Relaxed structures: Li2CrO3

In Li2CrO3, every Cr atom was replaced by V, Sn or W. Each began in the structure of Li2CrO3, and the atoms and the lattice relaxed within its symmetry.

Li2SnO3 (C2/c), relaxed in PBE:
{"group": "C2/c", "cell": {"a": 5.443, "b": 8.997, "c": 5.387, "beta": 112.89}, "sites": [["Li", "4e", 0, 0.2587, 0.75], ["Li", "4e", 0, 0.4206, 0.25], ["O", "4d", 0.25, 0.25, 0.5], ["O", "8f", 0.2297, 0.0771, 0.0183], ["Sn", "4e", 0, 0.0891, 0.25]]}

Li2WO3 (C2/c), held on the lattice of Li2CrO3, relaxed in PBE:
{"group": "C2/c", "cell": {"a": 5.179, "b": 8.445, "c": 5.002, "beta": 113.31}, "sites": [["Li", "4e", 0, 0.2596, 0.75], ["Li", "4e", 0, 0.4154, 0.25], ["O", "4d", 0.25, 0.25, 0.5], ["O", "8f", 0.2443, 0.4127, 0.9948], ["W", "4e", 0, 0.0744, 0.25]]}
